Relaxed structures: TaAl3

In TaAl3, every Ta atom was replaced by Mo or W. Each began in the structure of TaAl3, and the atoms and the lattice relaxed within its symmetry.

TaAl3 (I4/mmm), relaxed in rev-vdW-DF2 (VASP):
{"group": "I4/mmm", "cell": {"a": 3.846, "c": 8.544}, "sites": [["Al", "2b", 0, 0, 0.5], ["Al", "4d", 0, 0.5, 0.25], ["Ta", "2a", 0, 0, 0]]}

MoAl3 (I4/mmm), unstable to distortion according to a learned potential, relaxed in rev-vdW-DF2 (VASP):
{"group": "I4/mmm", "cell": {"a": 3.793, "c": 8.368}, "sites": [["Al", "2b", 0, 0, 0.5], ["Al", "4d", 0, 0.5, 0.25], ["Mo", "2a", 0, 0, 0]]}

WAl3 (I4/mmm), relaxed in rev-vdW-DF2 (VASP):
{"group": "I4/mmm", "cell": {"a": 3.827, "c": 8.248}, "sites": [["Al", "2b", 0, 0, 0.5], ["Al", "4d", 0, 0.5, 0.25], ["W", "2a", 0, 0, 0]]}
